Relaxed structures: GeS

In a sheet of GeS, one S atom in 16 was replaced by Cl, As or Br. All runs used one cell of 32 atoms, in which the atoms and the in-plane lattice relaxed.

Cl substituting for S in a sheet of GeS, 1 in 16, spin-polarized, relaxed in PBE (GPAW):
32
Lattice="-7.3056 8.8858 0 -7.3056 -8.8858 0 0 0 15.6863" pbc="T T F"
Ge -6.392 -2.652 6.286
S -8.221 -4.324 6.387
S -4.564 -4.324 6.387
Ge -10.119 -2.715 6.464
Ge -2.666 -2.715 6.464
Ge -6.392 1.687 6.546
Ge -10.149 1.655 6.576
Ge -2.636 1.655 6.576
Ge -6.392 6.14 6.586
S -8.277 0.047 6.736
S -4.508 0.047 6.736
S -8.199 4.454 6.668
S -4.586 4.454 6.668
S -11.934 0.019 7.06
S -0.851 0.019 7.06
Ge -6.392 -7.164 7.574
Ge -8.123 -4.752 8.73
Ge -4.662 -4.752 8.73
S -6.392 -2.189 8.705
S -9.89 -2.482 8.857
S -2.895 -2.482 8.857
S -6.392 2.248 8.874
S -10.152 2.42 8.852
S -2.633 2.42 8.852
Ge -8.241 -0.62 9.045
Ge -4.544 -0.62 9.045
Ge -8.231 3.935 9.033
Ge -4.554 3.935 9.033
S -6.392 6.557 9.005
Ge -11.779 -0.787 9.33
Ge -1.006 -0.787 9.33
Cl -6.392 -7.546 9.932

Br substituting for S in a sheet of GeS, 1 in 16, spin-polarized, relaxed in PBE (GPAW):
32
Lattice="-7.3144 8.8961 0 -7.3144 -8.8961 0 0 0 15.6863" pbc="T T F"
Ge -6.4 -2.672 6.273
S -8.235 -4.339 6.37
S -4.565 -4.339 6.37
Ge -10.133 -2.725 6.451
Ge -2.668 -2.725 6.451
Ge -6.4 1.674 6.536
Ge -10.156 1.659 6.575
Ge -2.644 1.659 6.575
Ge -6.4 6.151 6.574
S -8.288 0.04 6.73
S -4.512 0.04 6.73
S -8.201 4.462 6.655
S -4.599 4.462 6.655
S -11.958 0.043 7.071
S -0.842 0.043 7.071
Ge -6.4 -7.153 7.605
Ge -8.15 -4.752 8.72
Ge -4.651 -4.752 8.72
S -6.4 -2.204 8.693
S -9.896 -2.502 8.846
S -2.904 -2.502 8.846
S -10.148 2.431 8.847
S -2.653 2.431 8.847
S -6.4 2.246 8.861
Ge -8.249 -0.638 9.036
Ge -4.551 -0.638 9.036
Ge -8.229 3.94 9.02
Ge -4.572 3.94 9.02
S -6.4 6.573 8.996
Ge -11.789 -0.797 9.327
Ge -1.011 -0.797 9.327
Br -6.4 -7.488 10.149
